Crystal record: Na2LaYSe4 (P2/m)

This crystal was derived from Li2LaBiSe4 (P2/m) by replacing Li by Na, then replacing Bi by Y.

Method
PBEsol: plane-wave DFT (VASP), gave the structure
HSE06: hybrid DFT (VASP), relaxed for itself
PET-MAD-S 1.6: machine-learned potential, relaxed for itself

Computing times, on virtual CPUs of a shared AMD EPYC server
Method | k-points | One run
PBEsol (VASP) | 4×6×4 | 4.3 min on 1 CPU
r2SCAN (VASP) | 4×6×4 | 3.2 min on 4 CPUs
r2SCAN-L (VASP) | 4×6×4 | 2.7 min on 4 CPUs
r2SCAN0 (VASP) | 2×4×2 | 5.6 min on 8 CPUs
HSE06 (VASP) | 2×4×2 | 4.3 min on 16 CPUs
PET-MAD-S 1.6 | n/a | under 1 s on 1 CPU
One run is the wall time to compute the 8-atom cell from scratch, at fixed geometry with those k-points, plus any analysis of its bands, orbitals and charges, which differs between methods. Semilocal runs correct the energies, forces and stresses of HSE06 (VASP) for a coarse k-mesh, and a single run's time leaves them out.

The HSE06 k-mesh is coarse, which can put its gap about 0.05 eV off.

Structure
The crystal is monoclinic (P2/m). Its primitive cell in JSON:
{"lattice_angstrom": [[7.2845, 0.0, 0.0989], [0.0, 4.2071, 0.0], [-2.5239, 0.0, 6.8394]], "species": ["Na", "Na", "Se", "Se", "Se", "Se", "La", "Y"], "fractional": [[0.0, 0.0, 0.0], [0.0, 0.5, 0.5], [0.263, 0.0, 0.7432], [0.737, 0.0, 0.2568], [0.2677, 0.5, 0.266], [0.7323, 0.5, 0.734], [0.5, 0.5, 0.0], [0.5, 0.0, 0.5]]}

Properties
Property | Method and value
Band gap (eV) | PBEsol gives 1.88, HSE06 gives 2.82
Formation energy (eV/atom) | PBEsol gives −1.709, HSE06 gives −1.947, PET-MAD-S 1.6 gives −2.018
Volume per atom (Å³) | PBEsol gives 26.33, HSE06 gives 27.08, PET-MAD-S 1.6 gives 26.93
Bulk modulus (GPa) | PBEsol gives 39, PET-MAD-S 1.6 gives 37

In PBEsol the gap is nearly direct; the valence edge is mainly Se p; the conduction edge is mainly Y d and La d. r2SCAN0 typically makes a semiconductor's gap 0.7 eV too wide. The hybrid r2SCAN0 in the program VASP disagrees on the band gap, giving 3.73 eV. RPA@r2SCAN in the program VASP has no result, as it didn't converge within the allowed steps.

Stability
At 0 K, PBEsol finds no imaginary vibration at the zone centre.